Tetragonal Sc2MnAlO6 from first principles

Sc2MnAlO6 was built from La2FeAlO6 (P4/mmm; itself made from LaAlO3 by substitution) by replacing Fe by Mn, then replacing La by Sc.

Method
LDA: plane-wave DFT (VASP), gave the structure
PET-OMat-S: machine-learned potential, relaxed for itself

Computing times, on virtual CPUs of a shared server
Method | k-points | One run
LDA (VASP) | 8×8×4 | 2.5 min on 2 CPUs
PET-OMat-S | n/a | under 1 s on 1 CPU
One run is the wall time to compute the 10-atom cell from scratch, at fixed geometry with those k-points, plus any analysis of its bands, orbitals and charges, which differs between methods.

A machine-learned potential finds that this structure, once disturbed, distorts and gains at least 473 meV per atom. The density of states is a broadened average over interpolated bands, and can be 20% or more from the value at the Fermi level itself. In a related crystal, the spin moment per atom and density of states at E_F still moved on a denser k-mesh. LDA often misses the gap of magnetic compounds like this one. The formation energy's elemental references include antiferromagnetic fcc Mn. Bulk Sc2MnAlO6 was computed with parallel spins. At its relaxed geometry under LDA, one antiparallel start ends about 100 meV per magnetic atom higher, and no other order was tried.

Properties
Formation energy (eV/atom): LDA gives −2.867
Spin moment per atom (μB): LDA gives 0.22
Volume per atom (Å³): LDA gives 9.35, PET-OMat-S gives 10.27
Density of states at E_F (states/eV per atom): LDA gives 0.30

It has no band gap in LDA, and the states at the Fermi level are mainly Mn d and Sc d.

Stability
At 0 K, PET-OMat-S finds it unstable, with imaginary vibration at the zone centre (down to 263i cm⁻¹).

Structure
data_Sc2MnAlO6
_symmetry_space_group_name_H-M 'P4/mmm'
_symmetry_Int_Tables_number 123
_cell_length_a 3.594
_cell_length_b 3.594
_cell_length_c 7.237
_cell_angle_alpha 90
_cell_angle_beta 90
_cell_angle_gamma 90
loop_
_atom_site_label
_atom_site_fract_x
_atom_site_fract_y
_atom_site_fract_z
O1 0 0.5 0
O2 0 0 0.2514
O3 0 0.5 0.5
Al1 0 0 0.5
Mn1 0 0 0
Sc1 0.5 0.5 0.2556